Relaxed structures: Ca2IrPdZn

Films of Ca2IrPdZn with (100) faces were cut to different thicknesses. Each has the bulk's composition, and bare surfaces. Indices refer to the conventional cell of the ordered crystal (Imm2). The in-plane lattice was held at the bulk's, and all atoms relaxed.

The (100) surface of Ca2IrPdZn (Imm2), 4.2 Å film, relaxed in r2SCAN (VASP):
10
Lattice="8.6763 0 0 0 5.7178 0 0 0 15.0759" pbc="T T F"
Zn 0 5.683 6.119
Ca 2.01 2.908 6.347
Ca 6.666 2.908 6.347
Pd 4.338 1.319 6.989
Ir 4.338 4.426 7.18
Ir 0 1.567 7.895
Pd 0 4.178 8.087
Ca 2.328 0.05 8.728
Ca 6.349 0.05 8.728
Zn 4.338 2.824 8.957

The (100) surface of Ca2IrPdZn (Imm2), 4.2 Å film, relaxed in PBEsol (VASP):
10
Lattice="8.5977 0 0 0 5.645 0 0 0 15.0759" pbc="T T F"
Zn 0 5.6 6.119
Ca 1.979 2.874 6.361
Ca 6.619 2.874 6.361
Pd 4.299 1.314 6.961
Ir 4.299 4.363 7.166
Ir 0 1.54 7.91
Pd 0 4.137 8.115
Ca 2.32 0.052 8.715
Ca 6.278 0.052 8.715
Zn 4.299 2.778 8.957

The (100) surface of Ca2IrPdZn (Imm2), 6.2 Å film, relaxed in r2SCAN (VASP):
15
Lattice="8.6763 0 0 0 5.7178 0 0 0 17.1518" pbc="T T F"
Ca 1.903 2.889 6.43
Ca 6.773 2.889 6.43
Ir 4.338 4.328 6.541
Pd 4.338 1.325 6.576
Zn 0 0.077 6.684
Ir 0 1.634 8.576
Zn 4.338 2.952 8.576
Pd 0 4.174 8.576
Ca 2.662 5.69 8.576
Ca 6.014 5.69 8.576
Zn 0 0.077 10.468
Pd 4.338 1.325 10.576
Ir 4.338 4.328 10.611
Ca 1.903 2.889 10.722
Ca 6.773 2.889 10.722

The (100) surface of Ca2IrPdZn (Imm2), 6.2 Å film, relaxed in PBEsol (VASP):
15
Lattice="8.5977 0 0 0 5.645 0 0 0 17.1518" pbc="T T F"
Ca 1.886 2.852 6.448
Ca 6.712 2.852 6.448
Ir 4.299 4.271 6.542
Pd 4.299 1.307 6.579
Zn 0 0.078 6.665
Ir 0 1.61 8.576
Zn 4.299 2.904 8.576
Pd 0 4.137 8.576
Ca 2.638 5.618 8.576
Ca 5.96 5.618 8.576
Zn 0 0.078 10.487
Pd 4.299 1.307 10.573
Ir 4.299 4.271 10.61
Ca 1.886 2.852 10.704
Ca 6.712 2.852 10.704

The (100) surface of Ca2IrPdZn (Imm2), 8.3 Å film, relaxed in r2SCAN (VASP):
20
Lattice="8.6763 0 0 0 5.7178 0 0 0 19.2277" pbc="T T F"
Ca 1.911 2.884 6.448
Ca 6.765 2.884 6.448
Zn 0 0.055 6.474
Pd 4.338 1.343 6.704
Ir 4.338 4.351 6.756
Ir 0 1.543 8.394
Pd 0 4.211 8.434
Ca 2.617 5.713 8.611
Ca 6.059 5.713 8.611
Zn 4.338 2.933 8.728
Zn 0 0.074 10.5
Ca 1.721 2.854 10.617
Ca 6.955 2.854 10.617
Pd 4.338 1.352 10.794
Ir 4.338 4.402 10.833
Ir 0 1.493 12.472
Pd 0 4.202 12.524
Ca 2.427 0.026 12.78
Ca 6.25 0.026 12.78
Zn 4.338 2.914 12.753

The (100) surface of Ca2IrPdZn (Imm2), 8.3 Å film, relaxed in PBEsol (VASP):
20
Lattice="8.5977 0 0 0 5.645 0 0 0 19.2277" pbc="T T F"
Zn 0 0.038 6.465
Ca 1.893 2.847 6.462
Ca 6.705 2.847 6.462
Pd 4.299 1.334 6.708
Ir 4.299 4.3 6.758
Ir 0 1.522 8.394
Pd 0 4.162 8.442
Ca 2.594 5.642 8.616
Ca 6.003 5.642 8.616
Zn 4.299 2.894 8.732
Zn 0 0.071 10.496
Ca 1.705 2.819 10.612
Ca 6.893 2.819 10.612
Pd 4.299 1.339 10.786
Ir 4.299 4.345 10.833
Ir 0 1.478 12.469
Pd 0 4.156 12.52
Ca 2.406 0.025 12.765
Ca 6.192 0.025 12.765
Zn 4.299 2.861 12.763
